Crystal record: MgHg2Be2S5 (I-4m2)

MgHg2Be2S5 was derived from MgHg2Zn2Se5 (I-4m2; itself made from MgHg4Te5 by substitution) by replacing Zn by Be, then replacing Se by S.

Method
HSE06: hybrid DFT (VASP), gave the structure
r2SCAN: meta-GGA DFT (VASP), relaxed for itself
PET-OMat-S: machine-learned potential, relaxed for itself

Computing times, on virtual CPUs of a shared Intel Xeon server
Method | k-points | One run
HSE06 (VASP) | 4×4×4 | 5.2 min on 16 CPUs
r2SCAN (VASP) | 7×7×7 | 4.3 min on 1 CPU
revTPSS (VASP) | 7×7×7 | 8.9 min on 1 CPU
MN12-L (VASP) | 7×7×7 | 15 min on 2 CPUs
B3LYP (VASP) | 4×4×4 | 4 min on 16 CPUs
PET-OMat-S | n/a | under 1 s on 1 CPU
One run is the wall time to compute the 10-atom cell from scratch, at fixed geometry with those k-points, plus any analysis of its bands, orbitals and charges, which differs between methods. Semilocal runs correct the energies, forces and stresses of HSE06 (VASP) for a coarse k-mesh, and a single run's time leaves them out.

Spin-orbit coupling is left out of the properties listed below, though the crystal holds Hg. The formation energy's elemental references include the S8 molecule. The HSE06 k-mesh is coarse, which can put its gap about 0.05 eV off.

Structure
The crystal is tetragonal (I-4m2). Its primitive cell in extended XYZ format, in Å:
10
Lattice="0 -3.7698 0 -3.7698 0 0 1.8849 -1.8849 -14.1529" pbc="T T T"
Mg -1.885 -1.885 0
Be -1.885 -1.885 -5.961
Be 0 -3.77 -8.192
S 0 -1.885 -7.076
S -1.885 -3.77 -9.266
S 0 -1.885 -12.652
S 0 -1.885 -1.501
S -1.885 -3.77 -4.887
Hg 0 -3.77 -3.193
Hg -1.885 -1.885 -10.96

Properties
Property | Method and value
Band gap (eV) | HSE06 gives 2.34, r2SCAN gives 1.71
Formation energy (eV/atom) | HSE06 gives −0.771, r2SCAN gives −0.812, PET-OMat-S gives −0.674
Volume per atom (Å³) | HSE06 gives 20.11, r2SCAN gives 20.21, PET-OMat-S gives 20.57
Bulk modulus (GPa) | PET-OMat-S gives 64
Harmonic-mean electron mass (m_e) | r2SCAN gives 0.211

In HSE06 the gap is direct; the valence edge is mainly S p; the conduction edge is mainly Hg s and S s.

Stability
At 0 K, PBEsol in the program VASP finds no imaginary vibration at the zone centre.